Relaxed structures: KLiTa2O6

Biaxial strain was applied to KLiTa2O6 in the (0001) plane. Positive strain is tensile. Indices refer to the conventional cell of the ordered crystal (R3). The atoms and the rest of the lattice relaxed, so that the only stress is the imposed one.

KLiTa2O6 (R3), -1.5% biaxial strain in the (0001) plane, relaxed in PBEsol (VASP):
{"group": "R3", "cell": {"a": 5.459, "c": 13.97}, "sites": [["K", "3a", 0, 0, 0.2551], ["Li", "3a", 0, 0, 0.707], ["O", "9b", 0.0013, 0.5753, 0.7623], ["O", "9b", 0.0101, 0.4763, 0.2662], ["Ta", "3a", 0, 0, 0.0066], ["Ta", "3a", 0, 0, 0.502]]}

KLiTa2O6 (R3), -1.5% biaxial strain in the (0001) plane, relaxed in r2SCAN (our DFT code):
{"group": "R3", "cell": {"a": 5.465, "c": 13.99}, "sites": [["K", "3a", 0, 0, 0.7451], ["Li", "3a", 0, 0, 0.2946], ["O", "9b", 0.0956, 0.7614, 0.5704], ["O", "9b", 0.1439, 0.3434, 0.0663], ["Ta", "3a", 0, 0, 0.4991], ["Ta", "3a", 0, 0, 0.9946]]}

KLiTa2O6 (R3), -0.75% biaxial strain in the (0001) plane, relaxed in PBEsol (VASP):
{"group": "R3", "cell": {"a": 5.5, "c": 13.927}, "sites": [["K", "3a", 0, 0, 0.2554], ["Li", "3a", 0, 0, 0.7055], ["O", "9b", 0.0014, 0.565, 0.7625], ["O", "9b", 0.0103, 0.4786, 0.2666], ["Ta", "3a", 0, 0, 0.0062], ["Ta", "3a", 0, 0, 0.5019]]}

KLiTa2O6 (R3), -0.75% biaxial strain in the (0001) plane, relaxed in r2SCAN (our DFT code):
{"group": "R3", "cell": {"a": 5.506, "c": 13.949}, "sites": [["K", "3a", 0, 0, 0.7448], ["Li", "3a", 0, 0, 0.2961], ["O", "9b", 0.1062, 0.772, 0.5703], ["O", "9b", 0.1464, 0.3434, 0.0659], ["Ta", "3a", 0, 0, 0.4991], ["Ta", "3a", 0, 0, 0.9949]]}

KLiTa2O6 (R3), +0.75% biaxial strain in the (0001) plane, relaxed in PBEsol (VASP):
{"group": "R3", "cell": {"a": 5.583, "c": 13.859}, "sites": [["K", "3a", 0, 0, 0.7443], ["Li", "3a", 0, 0, 0.2977], ["O", "9b", 0.1309, 0.7958, 0.5704], ["O", "9b", 0.1547, 0.3439, 0.0659], ["Ta", "3a", 0, 0, 0.4982], ["Ta", "3a", 0, 0, 0.9945]]}

KLiTa2O6 (R3), +0.75% biaxial strain in the (0001) plane, relaxed in r2SCAN (our DFT code):
{"group": "R3", "cell": {"a": 5.589, "c": 13.884}, "sites": [["K", "3a", 0, 0, 0.7444], ["Li", "3a", 0, 0, 0.2991], ["O", "9b", 0.1356, 0.8011, 0.5699], ["O", "9b", 0.1568, 0.3434, 0.0652], ["Ta", "3a", 0, 0, 0.4992], ["Ta", "3a", 0, 0, 0.9955]]}

KLiTa2O6 (R3), +1.5% biaxial strain in the (0001) plane, relaxed in PBEsol (VASP) (doubtful):
{"group": "R3", "cell": {"a": 5.625, "c": 13.833}, "sites": [["K", "3a", 0, 0, 0.7441], ["Li", "3a", 0, 0, 0.2993], ["O", "9b", 0.1642, 0.829, 0.5702], ["O", "9b", 0.1703, 0.344, 0.0655], ["Ta", "3a", 0, 0, 0.4983], ["Ta", "3a", 0, 0, 0.9949]]}

KLiTa2O6 (R3), +1.5% biaxial strain in the (0001) plane, relaxed in r2SCAN (our DFT code):
{"group": "R3", "cell": {"a": 5.631, "c": 13.845}, "sites": [["K", "3a", 0, 0, 0.7443], ["Li", "3a", 0, 0, 0.3], ["O", "9b", 0.1651, 0.8307, 0.5698], ["O", "9b", 0.1706, 0.3433, 0.0649], ["Ta", "3a", 0, 0, 0.4994], ["Ta", "3a", 0, 0, 0.9958]]}

KLiTa2O6 (R3), +1.5% biaxial strain in the (0001) plane, other dimensions held, relaxed in PBEsol (VASP) (doubtful):
{"group": "R3", "cell": {"a": 5.625, "c": 13.89}, "sites": [["K", "3a", 0, 0, 0.7442], ["Li", "3a", 0, 0, 0.3], ["O", "9b", 0.1661, 0.831, 0.5701], ["O", "9b", 0.1712, 0.3439, 0.0653], ["Ta", "3a", 0, 0, 0.4984], ["Ta", "3a", 0, 0, 0.9948]]}

KLiTa2O6 (R3), +1.5% biaxial strain in the (0001) plane, other dimensions held, relaxed in r2SCAN (our DFT code):
{"group": "R3", "cell": {"a": 5.631, "c": 13.909}, "sites": [["K", "3a", 0, 0, 0.7444], ["Li", "3a", 0, 0, 0.3008], ["O", "9b", 0.1663, 0.8321, 0.5696], ["O", "9b", 0.1711, 0.3431, 0.0647], ["Ta", "3a", 0, 0, 0.4996], ["Ta", "3a", 0, 0, 0.9958]]}
